Relaxed structures: AlB2

In AlB2, one Al atom in 18 was replaced by Co, Cu or As. All runs used one cell of 54 atoms, in which the atoms and the lattice relaxed.

Co substituting for Al in AlB2 (P6/mmm), 1 in 18, spin-polarized, relaxed in r2SCAN:
{"group": "R-3m", "cell": {"a": 8.98, "c": 19.458}, "sites": [["Al", "3b", 0, 0, 0.5], ["Al", "6c", 0, 0, 0.1665], ["Al", "6c", 0, 0, 0.3338], ["Al", "18f", 0, 0.3292, 0], ["Al", "18g", 0, 0.3337, 0.5], ["B", "18h", 0.1107, 0.5553, 0.25], ["B", "18h", 0.1108, 0.2217, 0.9162], ["B", "18h", 0.1108, 0.5554, 0.4162], ["B", "18h", 0.1109, 0.2218, 0.0838], ["B", "18h", 0.1109, 0.5555, 0.0835], ["B", "18h", 0.1111, 0.5555, 0.917], ["Co", "3a", 0, 0, 0]]}

Co substituting for Al in AlB2 (P6/mmm), 1 in 18, spin-polarized, relaxed in PBEsol:
{"group": "R-3m", "cell": {"a": 8.986, "c": 19.416}, "sites": [["Al", "3b", 0, 0, 0.5], ["Al", "6c", 0, 0, 0.166], ["Al", "6c", 0, 0, 0.3336], ["Al", "18f", 0, 0.3294, 0], ["Al", "18g", 0, 0.3336, 0.5], ["B", "18h", 0.1103, 0.5552, 0.2501], ["B", "18h", 0.1105, 0.5553, 0.4162], ["B", "18h", 0.1105, 0.221, 0.9169], ["B", "18h", 0.1106, 0.2211, 0.0834], ["B", "18h", 0.1109, 0.5555, 0.0833], ["B", "18h", 0.1111, 0.2222, 0.2502], ["Co", "3a", 0, 0, 0]]}

Cu substituting for Al in AlB2 (P6/mmm), 1 in 18, relaxed in r2SCAN:
{"group": "R-3m", "cell": {"a": 8.99, "c": 19.509}, "sites": [["Al", "3b", 0, 0, 0.5], ["Al", "6c", 0, 0, 0.1661], ["Al", "6c", 0, 0, 0.3337], ["Al", "18f", 0, 0.3295, 0], ["Al", "18g", 0, 0.3334, 0.5], ["B", "18h", 0.1104, 0.5552, 0.751], ["B", "18h", 0.1106, 0.5553, 0.5824], ["B", "18h", 0.1109, 0.5554, 0.2499], ["B", "18h", 0.111, 0.5555, 0.0835], ["B", "18h", 0.1111, 0.2222, 0.2502], ["B", "18h", 0.1111, 0.2222, 0.7498], ["Cu", "3a", 0, 0, 0]]}

Cu substituting for Al in AlB2 (P6/mmm), 1 in 18, relaxed in PBEsol:
{"group": "R-3m", "cell": {"a": 8.997, "c": 19.482}, "sites": [["Al", "3b", 0, 0, 0.5], ["Al", "6c", 0, 0, 0.1661], ["Al", "6c", 0, 0, 0.3337], ["Al", "18f", 0, 0.3295, 0], ["Al", "18g", 0, 0.3334, 0.5], ["B", "18h", 0.1108, 0.5554, 0.2499], ["B", "18h", 0.1108, 0.5554, 0.7508], ["B", "18h", 0.1108, 0.5554, 0.5826], ["B", "18h", 0.111, 0.5555, 0.0835], ["B", "18h", 0.111, 0.5555, 0.4164], ["B", "18h", 0.1111, 0.2221, 0.2502], ["Cu", "3a", 0, 0, 0]]}

As substituting for Al in AlB2 (P6/mmm), 1 in 18, relaxed in r2SCAN:
{"group": "R-3m", "cell": {"a": 8.994, "c": 19.853}, "sites": [["Al", "3b", 0, 0, 0.5], ["Al", "6c", 0, 0, 0.1687], ["Al", "6c", 0, 0, 0.3345], ["Al", "18f", 0, 0.3349, 0], ["Al", "18g", 0, 0.3322, 0.5], ["As", "3a", 0, 0, 0], ["B", "18h", 0.1096, 0.5548, 0.5794], ["B", "18h", 0.1097, 0.5549, 0.7542], ["B", "18h", 0.111, 0.5555, 0.0837], ["B", "18h", 0.111, 0.222, 0.7492], ["B", "18h", 0.111, 0.2221, 0.2507], ["B", "18h", 0.1111, 0.2222, 0.5828]]}

As substituting for Al in AlB2 (P6/mmm), 1 in 18, relaxed in PBEsol:
{"group": "R-3m", "cell": {"a": 9.002, "c": 19.814}, "sites": [["Al", "3b", 0, 0, 0.5], ["Al", "6c", 0, 0, 0.1687], ["Al", "6c", 0, 0, 0.3344], ["Al", "18f", 0, 0.3343, 0], ["Al", "18g", 0, 0.3323, 0.5], ["As", "3a", 0, 0, 0], ["B", "18h", 0.1097, 0.5548, 0.5796], ["B", "18h", 0.1098, 0.5549, 0.7539], ["B", "18h", 0.1109, 0.5555, 0.0837], ["B", "18h", 0.1109, 0.2219, 0.7492], ["B", "18h", 0.111, 0.222, 0.5829], ["B", "18h", 0.1111, 0.2221, 0.2507]]}
